Computed properties of GdYPt2Pb2 (R3m)

This crystal was modelled from GdYPt2Bi2 (R3m; itself made from YPtBi by substitution) by replacing Bi by Pb.

Structure relaxed by PBEsol in the program VASP. Also run on that structure: LAK (VASP). Relaxed separately: the machine-learned potential PET-OMat-S.

Computing times, on virtual CPUs of a shared Intel Xeon server
Method | k-points | One run
PBEsol (VASP) | 9×9×9 | 8.7 min on 16 CPUs
LAK (VASP) | 9×9×9 | 45 min on 8 CPUs
HSE06 (VASP) | 5×5×5 | 56 min on 16 CPUs
PET-OMat-S | n/a | under 1 s on 1 CPU
One run is the wall time to compute the 6-atom cell from scratch, at fixed geometry with those k-points, plus any analysis of its bands, orbitals and charges, which differs between methods.

PBEsol: Without U the 4f levels lie too near the Fermi level. LAK: Without U the 4f levels lie too near the Fermi level. The density of states is a broadened average over interpolated bands, and can be 20% or more from the value at the Fermi level itself. The spins were started parallel, and another order may lie lower.

Property | Method and value
Formation energy (eV/atom) | PBEsol gives −0.825, PET-OMat-S gives −0.815
Spin moment per atom (μB) | PBEsol gives 1.24, LAK gives 1.36
Volume per atom (Å³) | PBEsol gives 24.77, PET-OMat-S gives 25.92
Bulk modulus (GPa) | PET-OMat-S gives 79
Density of states at E_F (states/eV per atom) | PBEsol gives 1.09

It has no band gap in PBEsol.

At 0 K, PET-OMat-S finds no imaginary vibration in a supercell of 48 atoms.

The crystal is trigonal, R3m (No. 160, hexagonal axes), with a = 4.724 Å, c = 23.078 Å. Its sites are Y 3a (0, 0, 0.7505); Gd 3a (0, 0, 0.2497); Pt 3a (0, 0, 0.6253), 3a (0, 0, 0.1247); Pb 3a (0, 0, 0.0005), 3a (0, 0, 0.4992).